Tetragonal SrRhHgGa2 from first principles

SrRhHgGa2 was built from SrCoZnGa2 (P4/mmm) by replacing Zn by Hg, then replacing Co by Rh.

r2SCAN: meta-GGA DFT (VASP), gave the structure
HSE06: hybrid DFT (VASP), at the r2SCAN geometry
SevenNet-0: machine-learned potential, relaxed for itself
LDA: plane-wave DFT (GPAW), relaxed for itself

Computing times, on virtual CPUs of a shared Intel Xeon server
Method | k-points | One run
r2SCAN (VASP) | 8×8×7 | not given
LDA (GPAW) | 8×8×7 | 94 s on 2 CPUs
rSCAN (GPAW) | 8×8×7 | 4.5 min on 2 CPUs
HSE06 (VASP) | 8×8×6 | not given
SevenNet-0 | n/a | under 1 s on 1 CPU
PBEsol+DMFT (w2dynamics) | 8×8×8 | not given
One run is the wall time to compute the 5-atom cell from scratch, at fixed geometry with those k-points, plus any analysis of its bands, orbitals and charges, which differs between methods. HSE06 (VASP) takes its exact exchange from every second k-point along each axis. DMFT's k-points and times are for primitive cells, which can have fewer atoms, and one run covers its bands and all the iterations of its loop.

A machine-learned potential finds that this structure, once disturbed, distorts and gains at least 63 meV per atom. Optical values are for the mean permittivity over polarisations, from direct transitions, broadened by 0.1 eV or more, and lack excitons, local fields and phonons. They have a k-mesh of their own (14×14×12), which can leave them a few per cent off. Free electrons have Gaussian fillings of 0.2 eV here, and an assumed damping of 0.1 eV. In tests on known metals, the reflectance of orange or red light was typically 5 points off, but up to 30 in coloured ones such as copper and gold. In tests on known crystals, the index and extinction at 193 nm were typically 0.1 off, and at times 0.6. HSE06 tends to make a metal's bands too wide and its moments too large, so a GGA is often nearer to measurement. The density of states is a broadened average over interpolated bands, and can be 20% or more from the value at the Fermi level itself.

data_SrRhHgGa2
_symmetry_space_group_name_H-M 'P4/mmm'
_symmetry_Int_Tables_number 123
_cell_length_a 4.757
_cell_length_b 4.757
_cell_length_c 5.27
_cell_angle_alpha 90
_cell_angle_beta 90
_cell_angle_gamma 90
loop_
_atom_site_label
_atom_site_fract_x
_atom_site_fract_y
_atom_site_fract_z
Rh1 0.5 0.5 0.5
Hg1 0.5 0.5 0
Ga1 0 0.5 0.5
Sr1 0 0 0

At 0 K, vdW-DF3-opt2 in the program Quantum ESPRESSO finds no imaginary vibration at the zone centre, though SevenNet-0 finds it unstable, with imaginary vibration at the zone centre (down to 64i cm⁻¹).

Property | r2SCAN | HSE06 | SevenNet-0 | LDA
Formation energy (eV/atom) | −0.431 | n/a | −0.389 | −0.432
Volume per atom (Å³) | 23.85 | n/a | 25.25 | 22.65
Reflectance at 589 nm (%) | 46.4 | n/a | n/a | 47.7
Refractive index at 589 nm | 3.26 | n/a | n/a | 3.17
Extinction coefficient at 193 nm | 1.78 | n/a | n/a | 1.82
Density of states at E_F (states/eV per atom) | 0.55 | 0.42 | n/a | 0.52

It has no band gap in r2SCAN. It has none in HSE06 either. Dynamical mean-field theory (PBEsol+DMFT in w2dynamics; U = 4.5 eV and J = 0.67 eV on Rh d) describes the paramagnet at 600 K. Such results depend on U and J. The paramagnet is a Fermi liquid. It has a mass enhancement of 1.0 and no large unscreened d moment.